Relaxed structures: Zr4SiC2

One point defect at a time was put into Zr4SiC2: Si-on-C antisite; Zr vacancy (4-fold site); Zr vacancy (16-fold site). The perfect cell has 28 atoms. Its lattice was held, and the atoms relaxed.

Zr4SiC2 (P21/m), relaxed in r2SCAN+D3(BJ)-ATM:
{"group": "P2_1/m", "cell": {"a": 3.435, "b": 11.672, "c": 5.864, "beta": 107.03}, "sites": [["C", "4f", 0.3636, 0.5611, 0.7275], ["Si", "2e", 0.108, 0.75, 0.2161], ["Zr", "2a", 0, 0, 0], ["Zr", "2e", 0.4284, 0.75, 0.857], ["Zr", "4f", 0.2647, 0.109, 0.5294]]}

A neutral Si-on-C antisite in Zr4SiC2 (P21/m), 28-atom cell, relaxed in r2SCAN:
28
Lattice="1.7215 5.622 0 -6.8859 0 0 3.443 0 11.7077" pbc="T T T"
C 0.004 4.06 0.701
Si -3.463 4.171 0.776
Zr -5.28 2.477 1.279
Zr -1.609 2.544 1.286
Zr -0.007 4.809 2.917
Si -3.397 1.259 2.967
Si -0.036 1.191 3.057
Zr -3.414 4.917 3.165
Zr 1.724 2.642 4.593
Zr -1.719 2.661 4.611
C 0.007 4.103 5.141
C -3.445 4.083 5.219
Zr -3.427 0.005 5.879
Zr -0.013 0.009 5.859
C -1.716 1.538 6.583
C 1.72 1.549 6.566
Zr 0.001 2.987 7.128
Zr -3.441 2.966 7.151
Zr 1.721 0.799 8.734
Si -1.733 4.419 8.738
Zr -1.725 0.781 8.752
Si 1.73 4.413 8.769
Zr -0.015 2.906 10.308
Zr 3.45 2.995 10.4
C -1.734 1.538 10.933
C 1.725 1.547 10.933
Zr 3.317 0.044 11.568
Zr 0.118 0.051 11.603

A neutral Si-on-C antisite in Zr4SiC2 (P21/m), 28-atom cell, relaxed in PBEsol:
28
Lattice="1.7002 5.5822 0 -6.8008 0 0 3.4004 0 11.6118" pbc="T T T"
C 0.006 4.033 0.693
Si -3.422 4.142 0.776
Zr -5.217 2.451 1.27
Zr -1.586 2.521 1.273
Si -3.352 1.252 2.934
Zr -0.007 4.762 2.888
Si -0.039 1.183 3.035
Zr -3.369 4.877 3.148
Zr -1.7 2.643 4.576
Zr 1.705 2.625 4.555
C 0.006 4.076 5.093
C -3.402 4.055 5.183
Zr -3.384 0.005 5.835
Zr -0.013 0.009 5.816
C -1.695 1.525 6.532
C 1.699 1.534 6.511
Zr -3.399 2.943 7.095
Zr 0.001 2.969 7.068
Zr -1.701 0.78 8.68
Zr 1.697 0.801 8.661
Si -1.712 4.39 8.668
Si 1.709 4.38 8.699
Zr -0.017 2.89 10.22
Zr 3.409 2.977 10.314
C -1.713 1.52 10.843
C 1.703 1.541 10.837
Zr 3.277 0.047 11.467
Zr 0.113 0.057 11.506

A neutral Si-on-C antisite in Zr4SiC2 (P21/m), 28-atom cell, relaxed in r2SCAN+D3(BJ)-ATM:
28
Lattice="1.7174 5.6065 0 -6.8698 0 0 3.4349 0 11.6723" pbc="T T T"
C 0.005 4.05 0.699
Si -3.455 4.159 0.773
Zr -5.267 2.469 1.278
Zr -1.605 2.536 1.284
Zr -0.007 4.796 2.908
Si -0.036 1.186 3.046
Si -3.389 1.255 2.956
Zr -3.405 4.904 3.154
Zr 1.72 2.634 4.577
Zr -1.715 2.652 4.595
C 0.007 4.092 5.125
C -3.437 4.072 5.204
Zr -0.013 0.009 5.842
Zr -3.419 0.005 5.861
C 1.716 1.544 6.545
C -1.712 1.533 6.563
Zr -3.433 2.958 7.131
Zr 0.001 2.98 7.108
Zr -1.721 0.777 8.726
Zr 1.717 0.796 8.708
Si -1.729 4.408 8.711
Si 1.726 4.402 8.742
Zr -0.015 2.9 10.275
Zr 3.442 2.988 10.367
C -1.73 1.533 10.901
C 1.721 1.544 10.899
Zr 3.31 0.045 11.535
Zr 0.117 0.053 11.57

A neutral Zr vacancy (4-fold site) in Zr4SiC2 (P21/m), 28-atom cell, relaxed in r2SCAN:
{"group": "P-1", "cell": {"a": 5.88, "b": 6.886, "c": 12.203, "alpha": 73.61, "beta": 85.26, "gamma": 72.98}, "sites": [["C", "2i", 0.2723, 0.9005, 0.5611], ["C", "2i", 0.2735, 0.4019, 0.5609], ["C", "2i", 0.2941, 0.6951, 0.932], ["C", "2i", 0.308, 0.2171, 0.9343], ["Si", "2i", 0.2031, 0.3239, 0.2508], ["Si", "2i", 0.2142, 0.8139, 0.2647], ["Zr", "1c", 0, 0.5, 0], ["Zr", "2i", 0.0023, 0.7488, 0.5005], ["Zr", "2i", 0.147, 0.8403, 0.753], ["Zr", "2i", 0.1511, 0.332, 0.7527], ["Zr", "2i", 0.4485, 0.5838, 0.1088], ["Zr", "2i", 0.4654, 0.0813, 0.1079], ["Zr", "2i", 0.469, 0.4345, 0.3919], ["Zr", "2i", 0.4705, 0.9391, 0.3913]]}

A neutral Zr vacancy (4-fold site) in Zr4SiC2 (P21/m), 28-atom cell, relaxed in PBEsol:
{"group": "P-1", "cell": {"a": 5.835, "b": 6.801, "c": 12.099, "alpha": 73.68, "beta": 85.3, "gamma": 73.06}, "sites": [["C", "2i", 0.2718, 0.9007, 0.5615], ["C", "2i", 0.2729, 0.4017, 0.5613], ["C", "2i", 0.2943, 0.6959, 0.932], ["C", "2i", 0.3051, 0.2174, 0.9345], ["Si", "2i", 0.2043, 0.3232, 0.2513], ["Si", "2i", 0.2141, 0.8145, 0.2641], ["Zr", "1c", 0, 0.5, 0], ["Zr", "2i", 0.0019, 0.7488, 0.5008], ["Zr", "2i", 0.1482, 0.8402, 0.7527], ["Zr", "2i", 0.1516, 0.3319, 0.7526], ["Zr", "2i", 0.4475, 0.5846, 0.1088], ["Zr", "2i", 0.4643, 0.0811, 0.1082], ["Zr", "2i", 0.469, 0.4347, 0.3919], ["Zr", "2i", 0.47, 0.9389, 0.3917]]}

A neutral Zr vacancy (4-fold site) in Zr4SiC2 (P21/m), 28-atom cell, relaxed in r2SCAN+D3(BJ)-ATM:
{"group": "P-1", "cell": {"a": 5.864, "b": 6.87, "c": 12.167, "alpha": 73.6, "beta": 85.26, "gamma": 72.97}, "sites": [["C", "2i", 0.2721, 0.4617, 0.4388], ["C", "2i", 0.2733, 0.9628, 0.4391], ["C", "2i", 0.2937, 0.6275, 0.0679], ["C", "2i", 0.3072, 0.1516, 0.0655], ["Si", "2i", 0.2032, 0.5748, 0.749], ["Si", "2i", 0.2143, 0.0786, 0.7354], ["Zr", "1c", 0, 0.5, 0], ["Zr", "2i", 0.0022, 0.2494, 0.4994], ["Zr", "2i", 0.1466, 0.5935, 0.247], ["Zr", "2i", 0.1507, 0.0847, 0.2473], ["Zr", "2i", 0.4483, 0.693, 0.891], ["Zr", "2i", 0.4651, 0.1892, 0.8919], ["Zr", "2i", 0.4689, 0.8263, 0.6083], ["Zr", "2i", 0.4704, 0.3304, 0.6089]]}

A neutral Zr vacancy (16-fold site) in Zr4SiC2 (P21/m), 28-atom cell, relaxed in r2SCAN:
27
Lattice="1.7215 5.622 0 -6.8859 0 0 3.443 0 11.7077" pbc="T T T"
Zr -6.866 0.018 0.02
Zr -1.745 5.615 0.009
C -3.433 4.067 0.585
C -0.01 4.098 0.766
Zr -5.123 2.719 1.292
Zr -1.763 2.654 1.303
Si -3.588 1.087 2.927
Si 0.15 1.078 2.927
Zr -0.01 4.894 2.927
Zr -1.763 2.654 4.551
Zr 1.763 2.719 4.561
C -0.01 4.098 5.088
C -3.433 4.067 5.268
Zr 0.02 0.018 5.834
Zr -1.745 5.615 5.845
C -1.715 1.541 6.528
C 1.717 1.547 6.521
Zr 0.002 2.98 7.1
Zr -3.446 2.959 7.16
Zr -1.719 0.81 8.772
Zr 1.724 0.81 8.789
Si -1.72 4.413 8.768
Si 1.723 4.413 8.794
Zr -0.003 2.959 10.402
Zr 3.445 2.98 10.461
C -1.726 1.547 11.041
C 1.728 1.541 11.034

A neutral Zr vacancy (16-fold site) in Zr4SiC2 (P21/m), 28-atom cell, relaxed in PBEsol:
27
Lattice="1.7002 5.5822 0 -6.8008 0 0 3.4004 0 11.6118" pbc="T T T"
Zr -6.782 0.018 0.018
Zr -1.721 5.579 0.015
C -3.389 4.045 0.604
C -0.011 4.071 0.759
Zr -1.736 2.625 1.304
Zr -5.064 2.699 1.285
Si 0.181 1.044 2.903
Si -3.577 1.052 2.903
Zr -0.012 4.855 2.903
Zr -1.736 2.625 4.502
Zr 1.737 2.699 4.521
C -0.011 4.071 5.047
C -3.389 4.045 5.202
Zr 0.019 0.018 5.788
Zr -1.721 5.579 5.791
C -1.696 1.531 6.474
C 1.697 1.539 6.471
Zr 0 2.961 7.038
Zr -3.4 2.946 7.09
Zr -1.698 0.818 8.704
Zr 1.702 0.818 8.714
Si -1.699 4.379 8.704
Si 1.701 4.379 8.714
Zr 0 2.946 10.328
Zr 3.4 2.961 10.38
C -1.703 1.539 10.947
C 1.704 1.531 10.944

A neutral Zr vacancy (16-fold site) in Zr4SiC2 (P21/m), 28-atom cell, relaxed in r2SCAN+D3(BJ)-ATM:
27
Lattice="1.7174 5.6065 0 -6.8698 0 0 3.4349 0 11.6723" pbc="T T T"
Zr -6.849 0.019 0.021
Zr -1.741 5.6 0.011
C -3.425 4.057 0.591
C -0.01 4.087 0.764
Zr -1.758 2.644 1.304
Zr -5.111 2.711 1.292
Si -3.587 1.076 2.918
Si 0.158 1.066 2.918
Zr -0.011 4.882 2.918
Zr -1.758 2.644 4.532
Zr 1.759 2.711 4.544
C -0.01 4.087 5.072
C -3.425 4.057 5.246
Zr 0.02 0.019 5.816
Zr -1.741 5.6 5.825
C -1.712 1.537 6.506
C 1.713 1.543 6.501
Zr -3.437 2.954 7.137
Zr 0.002 2.974 7.08
Zr -1.715 0.808 8.746
Si -1.716 4.402 8.742
Zr 1.72 0.808 8.762
Si 1.719 4.402 8.766
Zr -0.002 2.954 10.371
Zr 3.437 2.974 10.429
C -1.722 1.543 11.007
C 1.723 1.537 11.002
